Relaxed structures: TiClI2

One point defect at a time was put into TiClI2: Cl vacancy; Ti vacancy; I vacancy. The perfect cell has 32 atoms. Its lattice was held, and the atoms relaxed.

TiClI2 (Cmcm), spin-polarized, relaxed in r2SCAN+D3(BJ):
{"group": "Cmcm", "cell": {"a": 12.772, "b": 6.497, "c": 6.399}, "sites": [["Cl", "4c", 0, 0.2777, 0.25], ["I", "8g", 0.1503, 0.1945, 0.75], ["Ti", "4a", 0, 0, 0]]}

TiClI2 (Cmcm), spin-polarized, relaxed in rVV10 (doubtful):
{"group": "Cmcm", "cell": {"a": 12.971, "b": 6.406, "c": 6.12}, "sites": [["Cl", "4c", 0, 0.2927, 0.25], ["I", "8g", 0.1537, 0.1996, 0.75], ["Ti", "4a", 0, 0, 0]]}

A neutral Cl vacancy in TiClI2 (Cmcm), 32-atom cell, spin-polarized, relaxed in r2SCAN+D3(BJ):
{"group": "Amm2", "cell": {"a": 12.772, "b": 12.797, "c": 12.993}, "sites": [["Cl", "2a", 0, 0, 0.2335], ["Cl", "2a", 0, 0, 0.7336], ["Cl", "2b", 0.5, 0, 0.4839], ["Cl", "4d", 0, 0.2498, 0.5116], ["Cl", "4e", 0.5, 0.2358, 0.7788], ["I", "4c", 0.1498, 0, 0.9697], ["I", "4c", 0.1514, 0, 0.4689], ["I", "4c", 0.3476, 0, 0.7189], ["I", "4c", 0.3518, 0, 0.2086], ["I", "8f", 0.1507, 0.2499, 0.2758], ["I", "8f", 0.3507, 0.2442, 0.0302], ["Ti", "4d", 0, 0.1248, 0.3728], ["Ti", "4d", 0, 0.1251, 0.8725], ["Ti", "4e", 0.5, 0.1252, 0.6232], ["Ti", "4e", 0.5, 0.1447, 0.148]]}

A neutral Cl vacancy in TiClI2 (Cmcm), 32-atom cell, spin-polarized, relaxed in rVV10 (doubtful):
{"group": "Amm2", "cell": {"a": 12.971, "b": 12.24, "c": 12.811}, "sites": [["Cl", "2a", 0, 0, 0.2232], ["Cl", "2a", 0, 0, 0.7228], ["Cl", "2b", 0.5, 0, 0.4814], ["Cl", "4d", 0, 0.2496, 0.5152], ["Cl", "4e", 0.5, 0.2387, 0.7859], ["I", "4c", 0.1551, 0, 0.9737], ["I", "4c", 0.1576, 0, 0.4718], ["I", "4c", 0.3441, 0, 0.7215], ["I", "4c", 0.3502, 0, 0.2167], ["I", "8f", 0.1514, 0.2499, 0.2733], ["I", "8f", 0.3492, 0.2426, 0.0243], ["Ti", "4d", 0, 0.1154, 0.3738], ["Ti", "4d", 0, 0.1158, 0.873], ["Ti", "4e", 0.5, 0.1297, 0.6266], ["Ti", "4e", 0.5, 0.1473, 0.1435]]}

A neutral Ti vacancy in TiClI2 (Cmcm), 32-atom cell, spin-polarized, relaxed in r2SCAN+D3(BJ):
{"group": "P2/m", "cell": {"a": 9.119, "b": 12.772, "c": 9.119, "beta": 90.87}, "sites": [["Cl", "2m", 0.0042, 0, 0.7226], ["Cl", "2m", 0.4901, 0, 0.7586], ["Cl", "2n", 0.2362, 0.5, 0.0144], ["Cl", "2n", 0.2634, 0.5, 0.4853], ["I", "4o", 0.0312, 0.3483, 0.724], ["I", "4o", 0.2359, 0.154, 0.0389], ["I", "4o", 0.2842, 0.1479, 0.4724], ["I", "4o", 0.4681, 0.3496, 0.7747], ["Ti", "1e", 0.5, 0.5, 0], ["Ti", "1f", 0, 0.5, 0.5], ["Ti", "1g", 0.5, 0, 0.5], ["Ti", "2m", 0.2295, 0, 0.2224], ["Ti", "2n", 0.2495, 0.5, 0.7499]]}

A neutral Ti vacancy in TiClI2 (Cmcm), 32-atom cell, spin-polarized, relaxed in rVV10 (doubtful):
{"group": "P2/m", "cell": {"a": 8.859, "b": 12.971, "c": 8.859, "beta": 92.61}, "sites": [["Cl", "2m", 0.0188, 0, 0.7348], ["Cl", "2m", 0.4881, 0, 0.7683], ["Cl", "2n", 0.2286, 0.5, 0.0215], ["Cl", "2n", 0.2711, 0.5, 0.4786], ["I", "4o", 0.0262, 0.3464, 0.7239], ["I", "4o", 0.2301, 0.155, 0.0249], ["I", "4o", 0.2749, 0.1496, 0.473], ["I", "4o", 0.474, 0.3472, 0.7756], ["Ti", "1e", 0.5, 0.5, 0], ["Ti", "1f", 0, 0.5, 0.5], ["Ti", "1g", 0.5, 0, 0.5], ["Ti", "2m", 0.2252, 0, 0.2172], ["Ti", "2n", 0.2504, 0.5, 0.7505]]}

A neutral I vacancy in TiClI2 (Cmcm), 32-atom cell, spin-polarized, relaxed in r2SCAN+D3(BJ):
31
Lattice="0 6.4966 6.3987 0 -6.4966 6.3987 12.7722 0 0" pbc="T T T"
I 10.778 1.183 1.6
I 1.859 1.281 1.6
Cl 6.502 1.479 1.6
Ti 12.733 -0.023 3.2
Ti 6.426 3.266 3.227
Ti 6.179 -3.347 3.417
I 4.378 1.899 4.665
Cl 12.745 -4.706 4.808
I 8.317 -4.497 4.787
Cl 6.469 -1.418 4.751
I 1.889 -1.286 4.802
I 10.82 -1.278 4.8
Cl 12.745 1.791 4.79
I 8.317 1.999 4.811
I 4.378 -4.598 4.933
Ti 6.179 3.149 6.181
Ti 6.426 -3.231 6.371
Ti 12.743 -0.006 6.396
Ti 12.733 6.474 6.398
I 8.329 -1.962 7.998
I 4.517 -1.94 7.998
Cl 12.716 -1.805 7.998
I 1.904 1.252 7.998
I 10.84 1.294 7.998
Cl 6.843 1.74 7.998
I 4.618 4.559 7.998
Cl 0.019 4.671 7.998
Ti 12.743 -0.006 9.6
Cl 6.469 -1.418 11.245
I 1.889 -1.286 11.194
I 10.82 -1.278 11.197

A neutral I vacancy in TiClI2 (Cmcm), 32-atom cell, spin-polarized, relaxed in rVV10 (doubtful):
31
Lattice="0 6.4056 6.12 0 -6.4056 6.12 12.9714 0 0" pbc="T T T"
I 10.946 1.228 1.53
I 1.91 1.301 1.53
Cl 6.694 1.363 1.53
Ti 6.53 3.205 3.129
Ti 12.938 -0.02 3.163
Ti 6.273 -3.353 3.321
I 4.39 1.828 4.441
I 8.534 -4.395 4.478
Cl 6.628 -1.333 4.499
Cl 12.943 -4.496 4.598
I 1.991 -1.311 4.589
I 10.909 -1.269 4.583
Cl 12.943 1.91 4.582
I 4.39 -4.578 4.739
I 8.534 2.011 4.702
Ti 6.273 3.053 5.859
Ti 12.946 -0.012 6.01
Ti 6.53 -3.2 6.051
I 4.594 -1.868 7.65
I 8.49 -1.897 7.65
Cl 12.912 -1.827 7.65
I 1.955 1.263 7.65
I 11.013 1.311 7.65
Cl 6.615 1.449 7.65
I 4.679 4.532 7.65
Cl 0.005 4.567 7.65
Ti 12.946 -0.012 9.289
I 1.991 -1.311 10.711
I 10.909 -1.269 10.717
Cl 6.628 -1.333 10.801
Ti 12.938 -0.02 12.137
